Relaxed structures: TaW2SnS8

A uniaxial stress strained TaW2SnS8 along [11-20]. Positive strain is tensile. The atoms and the rest of the lattice relaxed, so that the only stress is the imposed one.

TaW2SnS8 (P3m1), relaxed in rev-vdW-DF2 (VASP):
{"group": "P3m1", "cell": {"a": 3.308, "c": 24.42}, "sites": [["S", "1a", 0, 0, 0.3106], ["S", "1a", 0, 0, 0.4393], ["S", "1a", 0, 0, 0.8133], ["S", "1a", 0, 0, 0.9386], ["S", "1b", "1/3", "2/3", 0.0623], ["S", "1b", "1/3", "2/3", 0.1876], ["S", "1b", "1/3", "2/3", 0.5558], ["S", "1b", "1/3", "2/3", 0.6926], ["Sn", "1a", 0, 0, 0.624], ["Ta", "1b", "1/3", "2/3", 0.3751], ["W", "1a", 0, 0, 0.1248], ["W", "1b", "1/3", "2/3", 0.876]]}

TaW2SnS8 (P3m1), +1% uniaxial strain along [11-20], relaxed in r2SCAN+D3(BJ) (VASP):
{"group": "Cm", "cell": {"a": 5.708, "b": 3.339, "c": 24.509, "beta": 90.03}, "sites": [["S", "2a", 0.0017, 0, 0.0628], ["S", "2a", 0.0019, 0, 0.6919], ["S", "2a", 0.002, 0, 0.1862], ["S", "2a", 0.0027, 0, 0.5583], ["S", "2a", 0.1644, 0.5, 0.8147], ["S", "2a", 0.1647, 0.5, 0.9381], ["S", "2a", 0.1648, 0.5, 0.3107], ["S", "2a", 0.1651, 0.5, 0.4373], ["Sn", "2a", 0.1674, 0.5, 0.6249], ["Ta", "2a", 0.4991, 0.5, 0.3741], ["W", "2a", 0.1679, 0.5, 0.1245], ["W", "2a", 0.4985, 0.5, 0.8764]]}

TaW2SnS8 (P3m1), +1% uniaxial strain along [11-20], relaxed in rev-vdW-DF2 (VASP):
{"group": "Cm", "cell": {"a": 5.713, "b": 3.342, "c": 24.393, "beta": 90.02}, "sites": [["S", "2a", 0.001, 0, 0.0623], ["S", "2a", 0.0012, 0, 0.1874], ["S", "2a", 0.0016, 0, 0.6926], ["S", "2a", 0.0019, 0, 0.556], ["S", "2a", 0.1653, 0.5, 0.8133], ["S", "2a", 0.1653, 0.5, 0.3107], ["S", "2a", 0.1654, 0.5, 0.9385], ["S", "2a", 0.1655, 0.5, 0.4392], ["Sn", "2a", 0.1667, 0.5, 0.6241], ["Ta", "2a", 0.4996, 0.5, 0.3751], ["W", "2a", 0.1671, 0.5, 0.1248], ["W", "2a", 0.4994, 0.5, 0.876]]}

TaW2SnS8 (P3m1), +2% uniaxial strain along [11-20], relaxed in r2SCAN+D3(BJ) (VASP):
{"group": "Cm", "cell": {"a": 5.691, "b": 3.372, "c": 24.486, "beta": 90.18}, "sites": [["S", "2a", 0, 0, 0.6919], ["S", "2a", 0.0035, 0, 0.0629], ["S", "2a", 0.0051, 0, 0.1861], ["S", "2a", 0.006, 0, 0.5584], ["S", "2a", 0.1602, 0.5, 0.8148], ["S", "2a", 0.1618, 0.5, 0.938], ["S", "2a", 0.1647, 0.5, 0.3107], ["S", "2a", 0.1664, 0.5, 0.4372], ["Sn", "2a", 0.1666, 0.5, 0.625], ["Ta", "2a", 0.0004, 0, 0.3741], ["W", "2a", 0.1697, 0.5, 0.1244], ["W", "2a", 0.4955, 0.5, 0.8764]]}

TaW2SnS8 (P3m1), +2% uniaxial strain along [11-20], relaxed in rev-vdW-DF2 (VASP):
{"group": "Cm", "cell": {"a": 5.695, "b": 3.375, "c": 24.364, "beta": 90.1}, "sites": [["S", "2a", 0.0031, 0, 0.6926], ["S", "2a", 0.0033, 0, 0.0624], ["S", "2a", 0.0042, 0, 0.1873], ["S", "2a", 0.0052, 0, 0.556], ["S", "2a", 0.1615, 0.5, 0.8134], ["S", "2a", 0.1623, 0.5, 0.9385], ["S", "2a", 0.1636, 0.5, 0.3107], ["S", "2a", 0.1646, 0.5, 0.439], ["Sn", "2a", 0.1674, 0.5, 0.6242], ["Ta", "2a", 0.4992, 0.5, 0.3751], ["W", "2a", 0.169, 0.5, 0.1248], ["W", "2a", 0.4966, 0.5, 0.876]]}

TaW2SnS8 (P3m1), +3% uniaxial strain along [11-20], relaxed in r2SCAN+D3(BJ) (VASP):
{"group": "Cm", "cell": {"a": 5.672, "b": 3.405, "c": 24.458, "beta": 90.06}, "sites": [["S", "2a", 0.0049, 0, 0.0629], ["S", "2a", 0.0054, 0, 0.186], ["S", "2a", 0.0056, 0, 0.692], ["S", "2a", 0.0068, 0, 0.5585], ["S", "2a", 0.1604, 0.5, 0.8148], ["S", "2a", 0.1609, 0.5, 0.9379], ["S", "2a", 0.1617, 0.5, 0.3108], ["S", "2a", 0.1623, 0.5, 0.4371], ["Sn", "2a", 0.1684, 0.5, 0.6251], ["Ta", "2a", 0.4976, 0.5, 0.3741], ["W", "2a", 0.17, 0.5, 0.1244], ["W", "2a", 0.4959, 0.5, 0.8764]]}

TaW2SnS8 (P3m1), +3% uniaxial strain along [11-20], relaxed in rev-vdW-DF2 (VASP):
{"group": "Cm", "cell": {"a": 5.678, "b": 3.408, "c": 24.332, "beta": 90.03}, "sites": [["S", "2a", 0.0052, 0, 0.0624], ["S", "2a", 0.0055, 0, 0.1872], ["S", "2a", 0.0065, 0, 0.6928], ["S", "2a", 0.0066, 0, 0.5561], ["S", "2a", 0.1601, 0.5, 0.8134], ["S", "2a", 0.1603, 0.5, 0.9383], ["S", "2a", 0.1618, 0.5, 0.3108], ["S", "2a", 0.1622, 0.5, 0.439], ["Sn", "2a", 0.1683, 0.5, 0.6243], ["Ta", "2a", 0.4979, 0.5, 0.3751], ["W", "2a", 0.1699, 0.5, 0.1247], ["W", "2a", 0.4956, 0.5, 0.8759]]}

TaW2SnS8 (P3m1), +3% uniaxial strain along [11-20], other dimensions held, relaxed in r2SCAN+D3(BJ) (VASP):
{"group": "Cm", "cell": {"a": 5.725, "b": 3.405, "c": 24.535, "beta": 90.0}, "sites": [["S", "2a", 0.0034, 0, 0.0633], ["S", "2a", 0.0035, 0, 0.1857], ["S", "2a", 0.0035, 0, 0.6917], ["S", "2a", 0.0058, 0, 0.5588], ["S", "2a", 0.1624, 0.5, 0.8152], ["S", "2a", 0.1625, 0.5, 0.9377], ["S", "2a", 0.1633, 0.5, 0.311], ["S", "2a", 0.1634, 0.5, 0.4367], ["Sn", "2a", 0.1681, 0.5, 0.6251], ["Ta", "2a", 0.4983, 0.5, 0.374], ["W", "2a", 0.1688, 0.5, 0.1244], ["W", "2a", 0.4971, 0.5, 0.8765]]}

TaW2SnS8 (P3m1), +3% uniaxial strain along [11-20], other dimensions held, relaxed in rev-vdW-DF2 (VASP):
{"group": "Cm", "cell": {"a": 5.73, "b": 3.408, "c": 24.419, "beta": 90.0}, "sites": [["S", "2a", 0.0036, 0, 0.0627], ["S", "2a", 0.0036, 0, 0.1868], ["S", "2a", 0.0041, 0, 0.6925], ["S", "2a", 0.0054, 0, 0.5566], ["S", "2a", 0.1621, 0.5, 0.8138], ["S", "2a", 0.1621, 0.5, 0.938], ["S", "2a", 0.1633, 0.5, 0.311], ["S", "2a", 0.1635, 0.5, 0.4385], ["Sn", "2a", 0.1678, 0.5, 0.6244], ["Ta", "2a", 0.4986, 0.5, 0.375], ["W", "2a", 0.1688, 0.5, 0.1247], ["W", "2a", 0.497, 0.5, 0.8759]]}
